Relaxed structures: CoCuAl2

A uniaxial stress strained CoCuAl2 along [110]. Positive strain is tensile. Indices refer to the conventional cell of the ordered crystal (I4/mmm). On the cubic axes of the simpler crystal in which Co and Cu aren't told apart, [110] is of the type <100>. The atoms and the rest of the lattice relaxed, so that the only stress is the imposed one.

CoCuAl2 (I4/mmm), relaxed in r2SCAN (VASP):
{"group": "I4/mmm", "cell": {"a": 4.037, "c": 11.807}, "sites": [["Al", "4c", 0, 0.5, 0], ["Al", "4d", 0, 0.5, 0.25], ["Co", "4e", 0, 0, 0.3787], ["Cu", "4e", 0, 0, 0.1317]]}

CoCuAl2 (I4/mmm), relaxed in PBEsol (VASP):
{"group": "I4/mmm", "cell": {"a": 4.034, "c": 11.838}, "sites": [["Al", "4c", 0, 0.5, 0], ["Al", "4d", 0, 0.5, 0.25], ["Co", "4e", 0, 0, 0.3787], ["Cu", "4e", 0, 0, 0.1316]]}

CoCuAl2 (I4/mmm), relaxed in TM (VASP):
{"group": "I4/mmm", "cell": {"a": 4.022, "c": 11.815}, "sites": [["Al", "4c", 0, 0.5, 0], ["Al", "4d", 0, 0.5, 0.25], ["Co", "4e", 0, 0, 0.3785], ["Cu", "4e", 0, 0, 0.1311]]}

CoCuAl2 (I4/mmm), -2% uniaxial strain along [110], relaxed in r2SCAN (VASP):
{"group": "Fmmm", "cell": {"a": 5.595, "b": 5.754, "c": 11.892}, "sites": [["Al", "8e", 0.25, 0.25, 0], ["Al", "8f", 0.25, 0.25, 0.25], ["Co", "8i", 0, 0, 0.1212], ["Cu", "8i", 0, 0, 0.3686]]}

CoCuAl2 (I4/mmm), -2% uniaxial strain along [110], relaxed in PBEsol (VASP):
{"group": "Fmmm", "cell": {"a": 5.59, "b": 5.747, "c": 11.93}, "sites": [["Al", "8e", 0.25, 0.25, 0], ["Al", "8f", 0.25, 0.25, 0.25], ["Co", "8i", 0, 0, 0.3788], ["Cu", "8i", 0, 0, 0.1312]]}

CoCuAl2 (I4/mmm), -2% uniaxial strain along [110], relaxed in TM (VASP):
{"group": "Fmmm", "cell": {"a": 5.576, "b": 5.73, "c": 11.907}, "sites": [["Al", "8e", 0.25, 0.25, 0], ["Al", "8f", 0.25, 0.25, 0.25], ["Co", "8i", 0, 0, 0.3786], ["Cu", "8i", 0, 0, 0.1308]]}

CoCuAl2 (I4/mmm), -1% uniaxial strain along [110], relaxed in r2SCAN (VASP):
{"group": "Fmmm", "cell": {"a": 5.652, "b": 5.731, "c": 11.849}, "sites": [["Al", "8e", 0.25, 0.25, 0], ["Al", "8f", 0.25, 0.25, 0.25], ["Co", "8i", 0, 0, 0.3788], ["Cu", "8i", 0, 0, 0.1316]]}

CoCuAl2 (I4/mmm), -1% uniaxial strain along [110], relaxed in PBEsol (VASP):
{"group": "Fmmm", "cell": {"a": 5.647, "b": 5.726, "c": 11.883}, "sites": [["Al", "8e", 0.25, 0.25, 0], ["Al", "8f", 0.25, 0.25, 0.25], ["Co", "8i", 0, 0, 0.3787], ["Cu", "8i", 0, 0, 0.1314]]}

CoCuAl2 (I4/mmm), -1% uniaxial strain along [110], relaxed in TM (VASP):
{"group": "Fmmm", "cell": {"a": 5.633, "b": 5.708, "c": 11.859}, "sites": [["Al", "8e", 0.25, 0.25, 0], ["Al", "8f", 0.25, 0.25, 0.25], ["Co", "8i", 0, 0, 0.3785], ["Cu", "8i", 0, 0, 0.1311]]}

CoCuAl2 (I4/mmm), +1% uniaxial strain along [110], relaxed in r2SCAN (VASP):
{"group": "Fmmm", "cell": {"a": 5.686, "b": 5.766, "c": 11.765}, "sites": [["Al", "8e", 0.25, 0.25, 0], ["Al", "8f", 0.25, 0.25, 0.25], ["Co", "8i", 0, 0, 0.3788], ["Cu", "8i", 0, 0, 0.1319]]}

CoCuAl2 (I4/mmm), +1% uniaxial strain along [110], relaxed in PBEsol (VASP):
{"group": "Fmmm", "cell": {"a": 5.682, "b": 5.761, "c": 11.794}, "sites": [["Al", "8e", 0.25, 0.25, 0], ["Al", "8f", 0.25, 0.25, 0.25], ["Co", "8i", 0, 0, 0.3787], ["Cu", "8i", 0, 0, 0.1318]]}

CoCuAl2 (I4/mmm), +1% uniaxial strain along [110], relaxed in TM (VASP):
{"group": "Fmmm", "cell": {"a": 5.669, "b": 5.747, "c": 11.755}, "sites": [["Al", "8e", 0.25, 0.25, 0], ["Al", "8f", 0.25, 0.25, 0.25], ["Co", "8i", 0, 0, 0.3785], ["Cu", "8i", 0, 0, 0.1315]]}

CoCuAl2 (I4/mmm), +2% uniaxial strain along [110], relaxed in r2SCAN (VASP):
{"group": "Fmmm", "cell": {"a": 5.664, "b": 5.823, "c": 11.722}, "sites": [["Al", "8e", 0.25, 0.25, 0], ["Al", "8f", 0.25, 0.25, 0.25], ["Co", "8i", 0, 0, 0.3788], ["Cu", "8i", 0, 0, 0.132]]}

CoCuAl2 (I4/mmm), +2% uniaxial strain along [110], relaxed in PBEsol (VASP):
{"group": "Fmmm", "cell": {"a": 5.66, "b": 5.818, "c": 11.749}, "sites": [["Al", "8e", 0.25, 0.25, 0], ["Al", "8f", 0.25, 0.25, 0.25], ["Co", "8i", 0, 0, 0.3787], ["Cu", "8i", 0, 0, 0.132]]}

CoCuAl2 (I4/mmm), +2% uniaxial strain along [110], relaxed in TM (VASP):
{"group": "Fmmm", "cell": {"a": 5.648, "b": 5.804, "c": 11.708}, "sites": [["Al", "8e", 0.25, 0.25, 0], ["Al", "8f", 0.25, 0.25, 0.25], ["Co", "8i", 0, 0, 0.3785], ["Cu", "8i", 0, 0, 0.1316]]}

CoCuAl2 (I4/mmm), +2% uniaxial strain along [110], other dimensions held, relaxed in r2SCAN (VASP):
{"group": "Fmmm", "cell": {"a": 5.709, "b": 5.823, "c": 11.809}, "sites": [["Al", "8e", 0.25, 0.25, 0], ["Al", "8f", 0.25, 0.25, 0.25], ["Co", "8i", 0, 0, 0.3789], ["Cu", "8i", 0, 0, 0.1322]]}

CoCuAl2 (I4/mmm), +2% uniaxial strain along [110], other dimensions held, relaxed in PBEsol (VASP):
{"group": "Fmmm", "cell": {"a": 5.704, "b": 5.818, "c": 11.838}, "sites": [["Al", "8e", 0.25, 0.25, 0], ["Al", "8f", 0.25, 0.25, 0.25], ["Co", "8i", 0, 0, 0.3788], ["Cu", "8i", 0, 0, 0.1322]]}

CoCuAl2 (I4/mmm), +2% uniaxial strain along [110], other dimensions held, relaxed in TM (VASP):
{"group": "Fmmm", "cell": {"a": 5.69, "b": 5.804, "c": 11.801}, "sites": [["Al", "8e", 0.25, 0.25, 0], ["Al", "8f", 0.25, 0.25, 0.25], ["Co", "8i", 0, 0, 0.3786], ["Cu", "8i", 0, 0, 0.1311]]}
